Relaxed structures: PdSn4

Films of PdSn4 were cut with (001) or (110) faces. Each has the bulk's composition, and bare surfaces. The in-plane lattice was held at the bulk's, and all atoms relaxed.

PdSn4 (Ccce), relaxed in revPBE (SIESTA):
{"group": "Ccce", "origin": 2, "cell": {"a": 6.632, "b": 11.862, "c": 6.578}, "sites": [["Pd", "4a", 0, 0.25, 0.25], ["Sn", "16i", 0.1704, 0.1238, 0.9208]]}

The (001) surface of PdSn4 (Ccce), 9.8 Å film, relaxed in revPBE (SIESTA):
15
Lattice="6.6284 0 0 -3.3142 5.934 0 0 0 21.7591" pbc="T T F"
Sn 1.365 1.414 6.686
Sn 1.949 4.52 6.686
Pd 3.314 0 7.94
Sn 5.579 1.517 8.556
Sn -2.265 4.417 8.556
Sn 2.091 1.529 9.914
Sn 1.223 4.405 9.914
Pd 0 0 10.88
Sn 4.537 1.529 11.845
Sn -1.223 4.405 11.845
Sn 1.05 1.517 13.203
Sn 2.265 4.417 13.203
Pd 3.314 0 13.819
Sn 5.263 1.414 15.073
Sn -1.949 4.52 15.073

The (110) surface of PdSn4 (Ccce), 8.6 Å film, relaxed in PBEsol (VASP):
15
Lattice="6.5573 0 0 0 6.4064 0 0 0 21.0518" pbc="T T F"
Sn 6.306 1.463 6.858
Sn 6.33 4.389 7.691
Sn 3.322 4.19 7.906
Pd 1.637 6.269 8.057
Sn 3.916 1.137 8.615
Sn 0.893 2.031 9.53
Pd 3.135 3.094 10.526
Sn 1.368 5.185 10.542
Sn 4.903 5.185 10.51
Sn 5.377 2.031 11.522
Sn 2.354 1.137 12.437
Pd 4.633 6.269 12.995
Sn 2.948 4.19 13.145
Sn 6.497 4.389 13.361
Sn 6.522 1.463 14.194

The (110) surface of PdSn4 (Ccce), 8.6 Å film, relaxed in revPBE (SIESTA):
15
Lattice="6.7968 0 0 0 6.578 0 0 0 21.0518" pbc="T T F"
Sn 6.546 1.506 6.769
Sn 6.59 4.495 7.595
Sn 3.515 4.316 7.839
Pd 1.728 6.427 7.976
Sn 4.07 1.188 8.549
Sn 0.933 2.079 9.509
Pd 3.25 3.174 10.526
Sn 1.405 5.314 10.538
Sn 5.094 5.314 10.514
Sn 5.567 2.079 11.543
Sn 2.429 1.188 12.503
Pd 4.772 6.427 13.076
Sn 2.984 4.316 13.213
Sn 6.706 4.495 13.457
Sn 6.75 1.506 14.283
